Relaxed structures: Sn2GeGa5

In Sn2GeGa5, every Sn atom was replaced by Al, Zn or Pb. Each began in the structure of Sn2GeGa5, and the atoms and the lattice relaxed within its symmetry.

Sn2GeGa5 (P3m1), relaxed in PBEsol (GPAW):
{"group": "P3m1", "cell": {"a": 4.114, "c": 13.076}, "sites": [["Ga", "1a", 0, 0, 0.1967], ["Ga", "1a", 0, 0, 0.3992], ["Ga", "1b", "1/3", "2/3", 0.0948], ["Ga", "1b", "1/3", "2/3", 0.304], ["Ga", "1c", "2/3", "1/3", 0.6224], ["Ge", "1a", 0, 0, 0.5869], ["Sn", "1a", 0, 0, 0.9657], ["Sn", "1c", "2/3", "1/3", 0.8303]]}

Al2GeGa5 (P3m1), unstable to distortion according to a learned potential, relaxed in PBEsol (GPAW):
{"group": "P3m1", "cell": {"a": 4.23, "c": 11.334}, "sites": [["Al", "1a", 0, 0, 0.9485], ["Al", "1c", "2/3", "1/3", 0.8691], ["Ga", "1a", 0, 0, 0.1778], ["Ga", "1a", 0, 0, 0.3983], ["Ga", "1b", "1/3", "2/3", 0.0505], ["Ga", "1b", "1/3", "2/3", 0.2979], ["Ga", "1c", "2/3", "1/3", 0.6408], ["Ge", "1a", 0, 0, 0.6171]]}

Zn2GeGa5 (P3m1), relaxed in PBEsol (GPAW):
{"group": "P3m1", "cell": {"a": 4.101, "c": 10.914}, "sites": [["Ga", "1a", 0, 0, 0.1518], ["Ga", "1a", 0, 0, 0.3963], ["Ga", "1b", "1/3", "2/3", 0.037], ["Ga", "1b", "1/3", "2/3", 0.2936], ["Ga", "1c", "2/3", "1/3", 0.6989], ["Ge", "1a", 0, 0, 0.6235], ["Zn", "1a", 0, 0, 0.858], ["Zn", "1c", "2/3", "1/3", 0.9409]]}

Pb2GeGa5 (P3m1), unstable to distortion according to a learned potential, relaxed in PBEsol (GPAW):
{"group": "P3m1", "cell": {"a": 4.091, "c": 13.726}, "sites": [["Ga", "1a", 0, 0, 0.2059], ["Ga", "1a", 0, 0, 0.3984], ["Ga", "1b", "1/3", "2/3", 0.1153], ["Ga", "1b", "1/3", "2/3", 0.3104], ["Ga", "1c", "2/3", "1/3", 0.6044], ["Ge", "1a", 0, 0, 0.5775], ["Pb", "1a", 0, 0, 0.9773], ["Pb", "1c", "2/3", "1/3", 0.8109]]}

Pb2GeGa5 (P3m1), held on the lattice of Sn2GeGa5, relaxed in r2SCAN (VASP):
{"group": "P3m1", "cell": {"a": 4.118, "c": 13.079}, "sites": [["Ga", "1a", 0, 0, 0.2129], ["Ga", "1a", 0, 0, 0.4196], ["Ga", "1b", "1/3", "2/3", 0.123], ["Ga", "1b", "1/3", "2/3", 0.3249], ["Ga", "1c", "2/3", "1/3", 0.538], ["Ge", "1a", 0, 0, 0.624], ["Pb", "1a", 0, 0, 0.9794], ["Pb", "1c", "2/3", "1/3", 0.7781]]}

Pb2GeGa5 (P3m1), held on the lattice of Sn2GeGa5, relaxed in PBEsol (GPAW):
{"group": "P3m1", "cell": {"a": 4.114, "c": 13.076}, "sites": [["Ga", "1a", 0, 0, 0.212], ["Ga", "1a", 0, 0, 0.4225], ["Ga", "1b", "1/3", "2/3", 0.1182], ["Ga", "1b", "1/3", "2/3", 0.3246], ["Ga", "1c", "2/3", "1/3", 0.538], ["Ge", "1a", 0, 0, 0.6302], ["Pb", "1a", 0, 0, 0.9748], ["Pb", "1c", "2/3", "1/3", 0.7796]]}
